Computed properties of U2SOTe2 (P-4m2)

U2SOTe2 was derived from UOTe (P4/nmm) by making a 1 + 1 superlattice of O and S (100) planes.

Method
We optimised the atoms and lattice with plane-wave PBEsol in VASP, keeping the symmetry. For comparison we relaxed it with the machine-learned potential SevenNet-l3i5.

Computing times, on virtual CPUs of a shared Intel Xeon server
Method | k-points | One run
PBEsol (VASP) | 10×10×5 | 2.5 min on 4 CPUs
r2SCAN-L (VASP) | 10×10×5 | 21 min on 4 CPUs
r2SCAN (VASP) | 10×10×5 | 2.7 min on 12 CPUs
HSE06 (VASP) | 5×5×3 | 14 min on 16 CPUs
SevenNet-l3i5 | n/a | under 1 s on 1 CPU
One run is the wall time to compute the 6-atom cell from scratch, at fixed geometry with those k-points, plus any analysis of its bands, orbitals and charges, which differs between methods.

A machine-learned potential finds that this structure, once disturbed, distorts and gains at least 131 meV per atom. The formation energy's elemental references include the S8 molecule. In compounds of U, Np and Pu the orbital moment opposes the spin and is usually the larger, so a spin moment doesn't compare with a measured moment. Several 5f metals to which DFT gives moments, such as δ-Pu and UAl2, really have no magnetic order. Spin-orbit coupling is left out of the properties listed below, though it is strong in a 5f shell. Spin-orbit coupling splits 5f bands by about 1 eV, so the gaps, masses and densities of states of a method without it are rough. PBEsol: Without a Hubbard U, the 5f levels lie too near the Fermi level, and PBEsol's volumes for magnetic 5f compounds are typically 4 to 5% below the measured ones. The density of states is a broadened average over interpolated bands, and can be 20% or more from the value at the Fermi level itself. Bulk U2SOTe2 (1 + 1 superlattice) was computed with parallel spins. At its relaxed geometry under PBEsol, one antiparallel start ends about 140 meV per magnetic atom higher, and no other order was tried.

Structure
Tetragonal, P-4m2 (No. 115), with a = 4.132 Å, c = 7.513 Å
S 1a (0, 0, 0)
O 1b (1/2, 1/2, 0)
Te 2g (1/2, 0, 0.375)
U 2g (0, 1/2, 0.190)

Properties
Property | Method and value
Formation energy (eV/atom) | PBEsol gives −1.290, SevenNet-l3i5 gives −1.394
Spin moment per atom (μB) | PBEsol gives 0.66
Volume per atom (Å³) | PBEsol gives 21.38, SevenNet-l3i5 gives 22.20
Density of states within 0.4 eV of E_F (states/eV per atom) | PBEsol gives 1.88

It has no band gap in PBEsol, and the states at the Fermi level are mainly U f. r2SCAN in the program VASP disagrees on the density of states within 0.4 eV of E_F, giving 0.54 states/eV per atom. r2SCAN-L in the program VASP disagrees on the density of states within 0.4 eV of E_F, giving 0.83 states/eV per atom.

Stability
At 0 K, SevenNet-l3i5 finds it unstable, with imaginary vibration at the zone centre (down to 132i cm⁻¹).